Relaxed structures: Cu11Sb3

In Cu11Sb3, one Cu atom in 22 (site 6 of 6) was replaced by Co or Pd. All runs used one cell of 28 atoms, in which the atoms and the lattice relaxed.

Cu11Sb3 (Pm), relaxed in r2SCAN:
{"group": "Pm", "cell": {"a": 4.807, "b": 4.254, "c": 9.866, "beta": 104.07}, "sites": [["Cu", "1a", 0.005, 0, 0.0004], ["Cu", "1a", 0.2486, 0, 0.5722], ["Cu", "1a", 0.3774, 0, 0.8525], ["Cu", "1a", 0.5267, 0, 0.1472], ["Cu", "1a", 0.6766, 0, 0.4276], ["Cu", "1b", 0.0785, 0.5, 0.8542], ["Cu", "1b", 0.2262, 0.5, 0.1463], ["Cu", "1b", 0.371, 0.5, 0.4403], ["Cu", "1b", 0.4543, 0.5, 0.704], ["Cu", "1b", 0.7521, 0.5, 0.296], ["Cu", "1b", 0.9301, 0.5, 0.5597], ["Sb", "1a", 0.1099, 0, 0.2927], ["Sb", "1a", 0.816, 0, 0.7071], ["Sb", "1b", 0.6365, 0.5, 0.9997]]}

Cu11Sb3 (Pm), relaxed in PBEsol:
{"group": "Pm", "cell": {"a": 4.781, "b": 4.235, "c": 9.787, "beta": 104.08}, "sites": [["Cu", "1a", 0.009, 0, 0.0004], ["Cu", "1a", 0.2455, 0, 0.572], ["Cu", "1a", 0.3808, 0, 0.8529], ["Cu", "1a", 0.5296, 0, 0.147], ["Cu", "1a", 0.6738, 0, 0.4279], ["Cu", "1b", 0.0809, 0.5, 0.8544], ["Cu", "1b", 0.228, 0.5, 0.1459], ["Cu", "1b", 0.3668, 0.5, 0.4397], ["Cu", "1b", 0.453, 0.5, 0.7039], ["Cu", "1b", 0.7507, 0.5, 0.2961], ["Cu", "1b", 0.9266, 0.5, 0.5603], ["Sb", "1a", 0.1067, 0, 0.2915], ["Sb", "1a", 0.8142, 0, 0.7085], ["Sb", "1b", 0.6433, 0.5, 0.9997]]}

Cu11Sb3 (Pm), relaxed in HSE06:
{"group": "Pm", "cell": {"a": 4.783, "b": 4.335, "c": 9.983, "beta": 103.84}, "sites": [["Cu", "1a", 0.0158, 0, 0], ["Cu", "1a", 0.3181, 0, 0.5715], ["Cu", "1a", 0.4743, 0, 0.8539], ["Cu", "1a", 0.6193, 0, 0.1459], ["Cu", "1a", 0.7457, 0, 0.4283], ["Cu", "1b", 0.0744, 0.5, 0.4358], ["Cu", "1b", 0.2337, 0.5, 0.7036], ["Cu", "1b", 0.5282, 0.5, 0.2966], ["Cu", "1b", 0.6395, 0.5, 0.5643], ["Cu", "1b", 0.7796, 0.5, 0.853], ["Cu", "1b", 0.9253, 0.5, 0.1474], ["Sb", "1a", 0.1763, 0, 0.2921], ["Sb", "1a", 0.8853, 0, 0.7076], ["Sb", "1b", 0.3754, 0.5, 0]]}

Co substituting for Cu (site 6 of 6) in Cu11Sb3 (Pm), 1 in 22, spin-polarized, relaxed in r2SCAN:
28
Lattice="-4.2496 -0.01 -4.816 -4.2496 0.01 4.816 0 9.5506 -2.3886" pbc="T T T"
Sb -4.232 2.778 -4.646
Cu -4.241 5.449 -4.604
Cu -4.249 8.133 -4.564
Cu -6.374 5.34 -3.093
Cu -2.125 5.379 -3.059
Cu -6.374 8.188 -3.13
Cu -2.125 8.162 -3.13
Cu -6.374 2.827 -2.946
Cu -2.125 2.863 -2.912
Cu -4.25 1.407 -2.208
Cu -4.266 4.084 -2.212
Sb -4.266 6.759 -2.195
Cu -6.374 1.38 -0.786
Cu -2.125 1.429 -0.768
Cu -2.125 4.204 -0.696
Sb -2.125 9.531 -0.669
Co -6.374 4.126 -0.645
Cu -6.374 6.701 -0.461
Cu -2.125 6.717 -0.464
Cu -4.247 0.013 -0.044
Sb -4.267 2.788 0.17
Cu -4.259 5.459 0.212
Cu -4.25 8.143 0.252
Sb -6.374 0.003 1.742
Cu -4.249 1.417 2.608
Cu -4.233 4.094 2.604
Sb -4.233 6.769 2.621
Cu -4.252 0.023 4.772

Co substituting for Cu (site 6 of 6) in Cu11Sb3 (Pm), 1 in 22, spin-polarized, relaxed in PBEsol:
28
Lattice="-4.2209 -0.0074 -4.7836 -4.2209 0.0074 4.7836 0 9.4638 -2.3775" pbc="T T T"
Sb -4.169 2.761 -4.603
Cu -4.218 5.4 -4.561
Cu -4.226 8.063 -4.573
Cu -2.11 8.087 -3.177
Cu -2.11 5.31 -3.077
Cu -6.331 8.127 -3.121
Cu -6.331 5.313 -3.004
Cu -6.331 2.829 -2.868
Cu -2.11 2.84 -2.851
Cu -4.22 1.411 -2.208
Cu -4.233 4.07 -2.176
Sb -4.213 6.719 -2.171
Cu -6.331 1.322 -0.805
Cu -2.11 1.431 -0.758
Sb -2.11 9.454 -0.729
Co -6.331 4.004 -0.583
Cu -2.11 4.154 -0.641
Cu -6.331 6.569 -0.508
Cu -2.11 6.651 -0.427
Cu -4.209 0.015 -0.08
Sb -4.273 2.768 0.181
Cu -4.224 5.408 0.223
Cu -4.216 8.07 0.211
Sb -6.331 0.015 1.682
Cu -4.222 1.418 2.575
Cu -4.208 4.077 2.608
Sb -4.229 6.726 2.613
Cu -4.233 0.023 4.703

Co substituting for Cu (site 6 of 6) in Cu11Sb3 (Pm), 1 in 22, spin-polarized, relaxed in HSE06:
28
Lattice="-4.3271 -0.0104 -4.8001 -4.3271 0.0104 4.8001 0 9.6874 -2.3803" pbc="T T T"
Cu -4.324 -0.007 -4.729
Sb -4.321 2.814 -4.659
Cu -4.316 5.53 -4.625
Cu -4.327 8.271 -4.545
Cu -6.491 5.448 -3.091
Cu -6.491 8.272 -3.087
Cu -2.164 8.27 -3.073
Cu -6.491 2.85 -3.014
Cu -2.164 2.885 -2.97
Cu -2.164 5.489 -3.029
Cu -4.33 1.408 -2.186
Cu -4.34 4.14 -2.246
Sb -4.344 6.849 -2.223
Cu -6.491 1.413 -0.728
Cu -2.164 1.437 -0.728
Co -6.491 4.201 -0.664
Cu -2.164 4.232 -0.691
Sb -2.164 9.675 -0.589
Cu -6.491 6.839 -0.521
Cu -2.164 6.822 -0.546
Cu -4.331 0.004 0.071
Sb -4.334 2.824 0.141
Cu -4.338 5.54 0.175
Cu -4.327 8.281 0.255
Sb -6.491 0.004 1.805
Cu -4.325 1.419 2.614
Cu -4.314 4.15 2.554
Sb -4.311 6.86 2.577

Pd substituting for Cu (site 6 of 6) in Cu11Sb3 (Pm), 1 in 22, relaxed in r2SCAN:
28
Lattice="-4.2877 -0.0242 -4.8133 -4.2877 0.0242 4.8133 0 9.5424 -2.36" pbc="T T T"
Sb -4.311 2.742 -4.635
Cu -4.314 5.46 -4.572
Cu -4.287 8.134 -4.541
Cu -6.431 5.351 -3.098
Cu -2.144 8.141 -3.1
Cu -6.431 8.162 -3.118
Cu -2.144 5.392 -3.013
Cu -6.431 2.809 -2.939
Cu -2.144 2.85 -2.878
Cu -4.288 1.406 -2.195
Cu -4.261 4.082 -2.238
Sb -4.308 6.753 -2.169
Cu -6.431 1.328 -0.779
Cu -2.144 1.379 -0.773
Cu -2.144 4.189 -0.663
Pd -6.431 4.104 -0.612
Sb -2.144 9.537 -0.646
Cu -2.144 6.725 -0.467
Cu -6.431 6.75 -0.436
Cu -4.288 0.001 -0.04
Sb -4.264 2.766 0.178
Cu -4.262 5.484 0.242
Cu -4.289 8.158 0.272
Sb -6.431 0.023 1.73
Cu -4.287 1.431 2.619
Cu -4.314 4.106 2.575
Sb -4.267 6.778 2.644
Cu -4.287 0.025 4.773

Pd substituting for Cu (site 6 of 6) in Cu11Sb3 (Pm), 1 in 22, relaxed in PBEsol:
28
Lattice="-4.2573 -0.0215 -4.8071 -4.2573 0.0215 4.8071 0 9.4571 -2.3619" pbc="T T T"
Sb -4.28 2.712 -4.616
Cu -4.28 5.412 -4.551
Cu -4.257 8.061 -4.549
Cu -6.386 5.305 -3.082
Cu -6.386 8.093 -3.124
Cu -2.129 8.079 -3.11
Cu -2.129 5.346 -3.01
Cu -6.386 2.782 -2.923
Cu -2.129 2.822 -2.873
Cu -4.257 1.392 -2.204
Cu -4.235 4.045 -2.22
Sb -4.275 6.703 -2.152
Cu -6.386 1.313 -0.79
Cu -2.129 1.362 -0.784
Cu -2.129 4.152 -0.662
Sb -2.129 9.45 -0.682
Pd -6.386 4.069 -0.608
Cu -2.129 6.667 -0.452
Cu -6.386 6.69 -0.428
Cu -4.256 0.001 -0.067
Sb -4.235 2.734 0.191
Cu -4.235 5.434 0.256
Cu -4.258 8.083 0.258
Sb -6.386 0.021 1.691
Cu -4.257 1.413 2.603
Cu -4.28 4.066 2.587
Sb -4.24 6.724 2.655
Cu -4.259 0.023 4.74

Pd substituting for Cu (site 6 of 6) in Cu11Sb3 (Pm), 1 in 22, relaxed in HSE06:
28
Lattice="-4.3752 -0.0096 -4.7532 -4.3752 0.0096 4.7532 0 9.7169 -2.3603" pbc="T T T"
Cu -4.372 -0.006 -4.686
Sb -4.388 2.819 -4.614
Cu -4.406 5.559 -4.593
Cu -4.378 8.307 -4.531
Cu -6.563 8.311 -3.072
Cu -2.188 8.282 -3.072
Cu -6.563 2.858 -2.958
Cu -6.563 5.491 -3.037
Cu -2.188 5.504 -2.968
Cu -2.188 2.877 -2.888
Cu -4.375 1.417 -2.166
Cu -4.351 4.169 -2.246
Sb -4.388 6.882 -2.219
Cu -6.563 1.379 -0.72
Cu -2.188 1.43 -0.712
Pd -6.563 4.149 -0.587
Cu -2.188 4.226 -0.625
Cu -2.188 6.844 -0.554
Cu -6.563 6.859 -0.556
Sb -2.188 9.718 -0.608
Cu -4.379 0.003 0.068
Sb -4.362 2.829 0.139
Cu -4.344 5.569 0.16
Cu -4.372 8.316 0.222
Sb -6.563 0.017 1.771
Cu -4.4 4.179 2.507
Sb -4.363 6.892 2.534
Cu -4.375 1.427 2.588
